Relaxed structures: CmO2

Films of CmO2 were cut with (110), (111) or (311) faces. Each has the bulk's composition, and bare surfaces. The in-plane lattice was held at the bulk's, and all atoms relaxed.

CmO2 (Fm-3m), spin-polarized, relaxed in LDA+U:
{"group": "Fm-3m", "cell": {"a": 5.384}, "sites": [["Cm", "4a", 0, 0, 0], ["O", "8c", 0.25, 0.25, 0.25]]}

The (110) surface of CmO2 (Fm-3m), 9.5 Å film, spin-polarized, relaxed in PBEsol:
15
Lattice="3.7885 0 0 0 5.3577 0 0 0 20.5769" pbc="T T F"
O 0 1.425 6.518
O 0 3.933 6.518
Cm 1.894 2.679 6.634
Cm 0 0 8.341
O 1.894 1.337 8.402
O 1.894 4.021 8.402
O 0 1.339 10.288
Cm 1.894 2.679 10.288
O 0 4.018 10.288
Cm 0 0 12.235
O 1.894 1.337 12.175
O 1.894 4.021 12.175
Cm 1.894 2.679 13.943
O 0 1.425 14.059
O 0 3.933 14.059

The (110) surface of CmO2 (Fm-3m), 9.5 Å film, spin-polarized, relaxed in LDA+U:
15
Lattice="3.8069 0 0 0 5.3837 0 0 0 20.5769" pbc="T T F"
O 0 1.429 6.486
O 0 3.955 6.486
Cm 1.903 2.692 6.617
Cm 0 0 8.341
O 1.903 1.344 8.391
O 1.903 4.04 8.391
O 0 1.343 10.288
Cm 1.903 2.692 10.288
O 0 4.04 10.288
Cm 0 0 12.236
O 1.903 1.344 12.186
O 1.903 4.04 12.186
Cm 1.903 2.692 13.96
O 0 1.429 14.091
O 0 3.955 14.091

The (111) surface of CmO2 (Fm-3m), 9.3 Å film, spin-polarized, relaxed in PBEsol:
9
Lattice="3.7885 0 0 -1.8942 3.2809 0 0 0 20.7331" pbc="T T F"
O 0 0 6.537
Cm 1.894 1.094 7.289
O 0 2.187 8.044
O 1.894 1.094 9.568
Cm 0 2.187 10.367
O 0 0 11.165
O 0 2.187 12.689
Cm 0 0 13.445
O 1.894 1.094 14.196

The (111) surface of CmO2 (Fm-3m), 9.3 Å film, spin-polarized, relaxed in LDA+U:
9
Lattice="3.8069 0 0 -1.9034 3.2968 0 0 0 20.7331" pbc="T T F"
O 0 0 6.527
Cm 1.903 1.099 7.281
O 0 2.198 8.024
O 1.903 1.099 9.557
Cm 0 2.198 10.367
O 0 0 11.177
O 0 2.198 12.71
Cm 0 0 13.452
O 1.903 1.099 14.206

The (311) surface of CmO2 (Fm-3m), 9.7 Å film, spin-polarized, relaxed in PBEsol:
18
Lattice="3.7885 0 0 -1.8942 6.2825 0 0 0 21.8847" pbc="T T F"
O 0 5.36 6.64
Cm 0 3.453 7.123
O 0 1.386 7.286
O 1.894 2.995 8.087
Cm 1.894 0.555 8.405
O 0 4.536 9.089
O 1.894 6.275 9.648
Cm 1.894 4.015 10.234
O 1.894 1.722 10.429
O 0 3.418 11.456
Cm 0 1.125 11.651
O 1.894 5.148 12.237
O 1.894 0.605 12.795
Cm 0 4.585 13.48
O 0 2.145 13.798
O 1.894 3.754 14.599
Cm 1.894 1.687 14.762
O 0 6.062 15.245

The (311) surface of CmO2 (Fm-3m), 9.7 Å film, spin-polarized, relaxed in LDA+U:
18
Lattice="3.8069 0 0 -1.9034 6.313 0 0 0 21.8847" pbc="T T F"
O 0 5.438 6.613
Cm 0 3.482 7.118
O 0 1.37 7.278
O 1.903 2.999 8.079
Cm 1.903 0.572 8.387
O 0 4.576 9.067
O 1.903 6.308 9.646
Cm 1.903 4.035 10.223
O 1.903 1.723 10.446
O 0 3.442 11.438
Cm 0 1.13 11.662
O 1.903 5.17 12.239
O 1.903 0.589 12.818
Cm 0 4.594 13.498
O 0 2.166 13.806
O 1.903 3.796 14.607
Cm 1.903 1.683 14.767
O 0 6.04 15.271
